Relaxed structures: Ti10Ge3Si3

One point defect at a time was put into Ti10Ge3Si3: Si vacancy (site 2 of 2); Ge-on-Ti antisite (next to 3 Ge, 3 Si and 2 Ti); Ti vacancy (next to 2 Ge, 3 Si and 10 Ti). The perfect cell has 32 atoms. Its lattice was held, and the atoms relaxed.

A neutral Si vacancy (site 2 of 2) in Ti10Ge3Si3 (Amm2), 32-atom cell, relaxed in r2SCAN:
{"group": "Imm2", "cell": {"a": 10.313, "b": 12.979, "c": 7.495}, "sites": [["Ge", "4c", 0.2498, 0.5, 0.1113], ["Ge", "4d", 0, 0.1949, 0.8031], ["Ge", "4d", 0, 0.3025, 0.3054], ["Si", "2b", 0, 0.5, 0.8933], ["Si", "8e", 0.2495, 0.3052, 0.6941], ["Ti", "2a", 0, 0, 0.7592], ["Ti", "2b", 0, 0.5, 0.2507], ["Ti", "4c", 0.2413, 0.5, 0.7438], ["Ti", "4d", 0, 0.1201, 0.1284], ["Ti", "4d", 0, 0.3756, 0.6282], ["Ti", "8e", 0.1259, 0.1616, 0.496], ["Ti", "8e", 0.1259, 0.3324, 0.999], ["Ti", "8e", 0.2485, 0.3726, 0.377]]}

A neutral Si vacancy (site 2 of 2) in Ti10Ge3Si3 (Amm2), 32-atom cell, relaxed in PBEsol:
{"group": "Imm2", "cell": {"a": 10.223, "b": 12.9, "c": 7.449}, "sites": [["Ge", "4c", 0.2492, 0, 0.1112], ["Ge", "4d", 0, 0.1978, 0.3049], ["Ge", "4d", 0, 0.3043, 0.8031], ["Si", "2a", 0, 0, 0.8944], ["Si", "8e", 0.2492, 0.1954, 0.6942], ["Ti", "2a", 0, 0, 0.2524], ["Ti", "2b", 0, 0.5, 0.7638], ["Ti", "4c", 0.2413, 0, 0.7425], ["Ti", "4d", 0, 0.1241, 0.6278], ["Ti", "4d", 0, 0.3804, 0.1275], ["Ti", "8e", 0.1252, 0.3392, 0.4958], ["Ti", "8e", 0.1264, 0.1674, 0.9988], ["Ti", "8e", 0.2487, 0.1269, 0.3771]]}

A neutral Ge-on-Ti antisite (next to 3 Ge, 3 Si and 2 Ti) in Ti10Ge3Si3 (Amm2), 32-atom cell, relaxed in r2SCAN:
32
Lattice="0 0 7.4953 5.1564 6.4895 -3.7476 -5.1564 6.4895 -3.7476" pbc="T T T"
Ti 0.008 11.383 -6.543
Ti -2.591 8.125 -4.678
Ti 2.582 8.147 -4.648
Ge -1.293 10.826 -3.825
Ti 1.204 10.822 -3.75
Ti 0.017 4.887 -2.794
Ti 0.024 8.065 -2.781
Si -2.575 3.956 -2.274
Si -2.607 8.989 -2.252
Si 2.582 9.043 -2.287
Ti -2.589 6.48 -1.878
Ti 2.556 6.515 -1.914
Ge -0.004 2.551 -1.461
Ge 0.026 10.438 -1.416
Si -0.019 6.477 -0.805
Ti -1.298 4.319 -0.007
Ti 1.382 4.324 -0.007
Ti 1.305 8.643 -0.025
Ti -1.297 8.677 -0.01
Ge -2.558 6.479 0.824
Ti -0.004 1.604 0.942
Ge 2.555 6.538 0.856
Ti 0.013 6.465 1.851
Ge 0.043 8.968 2.245
Ge -0.01 3.947 2.273
Ti -2.592 4.849 2.833
Ti 2.566 4.858 2.844
Si 0.032 0.05 2.922
Ti -1.293 2.141 3.737
Ti 1.286 2.156 3.748
Si 2.532 3.942 5.161
Ti 0.017 0.02 5.624

A neutral Ge-on-Ti antisite (next to 3 Ge, 3 Si and 2 Ti) in Ti10Ge3Si3 (Amm2), 32-atom cell, relaxed in PBEsol:
32
Lattice="0 0 7.4494 5.1114 6.4502 -3.7247 -5.1114 6.4502 -3.7247" pbc="T T T"
Ti 0.007 11.319 -6.51
Ti -2.567 8.065 -4.647
Ti 2.558 8.089 -4.619
Ge -1.282 10.754 -3.788
Ti 1.202 10.755 -3.728
Ti 0.016 4.861 -2.78
Ti 0.024 8.012 -2.771
Si -2.553 3.927 -2.26
Si 2.56 8.992 -2.272
Si -2.582 8.939 -2.235
Ti -2.567 6.44 -1.873
Ti 2.534 6.475 -1.907
Ge -0.003 2.541 -1.454
Ge 0.024 10.37 -1.413
Si -0.017 6.439 -0.796
Ti -1.286 4.294 -0.007
Ti 1.36 4.299 -0.004
Ti -1.285 8.624 -0.009
Ti 1.294 8.592 -0.025
Ge -2.538 6.44 0.812
Ge 2.532 6.497 0.842
Ti 0 1.592 0.931
Ti 0.012 6.427 1.849
Ge 0.043 8.92 2.228
Ge -0.009 3.919 2.257
Ti -2.571 4.827 2.815
Ti 2.543 4.838 2.829
Si 0.031 0.048 2.908
Ti -1.282 2.129 3.716
Ti 1.275 2.144 3.725
Si 2.51 3.915 5.134
Ti 0.017 0.021 5.599

A neutral Ti vacancy (next to 2 Ge, 3 Si and 10 Ti) in Ti10Ge3Si3 (Amm2), 32-atom cell, relaxed in r2SCAN:
31
Lattice="0 0 7.4953 5.1564 6.4895 -3.7476 -5.1564 6.4895 -3.7476" pbc="T T T"
Ge 0 9.04 -5.209
Ti -2.558 8.106 -4.651
Ti 2.558 8.106 -4.651
Ti -1.283 10.862 -3.786
Ti 1.283 10.862 -3.786
Ti 0 4.868 -2.774
Ti 0 8.062 -2.799
Si -2.499 9.034 -2.283
Si 2.499 9.034 -2.283
Ti -2.537 6.49 -1.92
Ti 2.537 6.49 -1.92
Ti 0 12.958 -1.913
Ge 0 10.412 -1.504
Ge 0 2.493 -1.383
Si 0 6.471 -0.796
Ti -1.31 4.299 0.022
Ti 1.31 4.299 0.022
Ti -1.286 8.652 0.001
Ti 1.286 8.652 0.001
Ge -2.563 6.49 0.829
Ge 2.563 6.49 0.829
Ti 0 11.381 0.916
Ti 0 6.497 1.887
Ge 0 3.985 2.315
Ti -2.56 4.844 2.825
Ti 2.56 4.844 2.825
Si 0 0.076 2.86
Ti -1.304 2.176 3.733
Ti 1.304 2.176 3.733
Si -2.582 3.954 5.208
Si 2.582 3.954 5.208

A neutral Ti vacancy (next to 2 Ge, 3 Si and 10 Ti) in Ti10Ge3Si3 (Amm2), 32-atom cell, relaxed in PBEsol:
31
Lattice="0 0 7.4494 5.1114 6.4502 -3.7247 -5.1114 6.4502 -3.7247" pbc="T T T"
Ge 0 8.988 -5.183
Ti -2.533 8.052 -4.623
Ti 2.533 8.052 -4.623
Ti -1.271 10.794 -3.761
Ti 1.271 10.794 -3.761
Ti 0 4.84 -2.767
Ti 0 8.013 -2.788
Si -2.5 8.984 -2.266
Si 2.5 8.984 -2.266
Ti -2.513 6.449 -1.912
Ti 2.513 6.449 -1.912
Ti 0 12.879 -1.891
Ge 0 10.345 -1.496
Ge 0 2.48 -1.36
Si 0 6.435 -0.792
Ti -1.299 4.285 0.012
Ti 1.299 4.285 0.012
Ti -1.277 8.599 -0.004
Ti 1.277 8.599 -0.004
Ge -2.542 6.451 0.818
Ge 2.542 6.451 0.818
Ti 0 11.318 0.905
Ti 0 6.451 1.88
Ge 0 3.938 2.286
Si 0 0.079 2.848
Ti -2.536 4.819 2.808
Ti 2.536 4.819 2.808
Ti -1.29 2.163 3.731
Ti 1.29 2.163 3.731
Si -2.564 3.927 5.178
Si 2.564 3.927 5.178
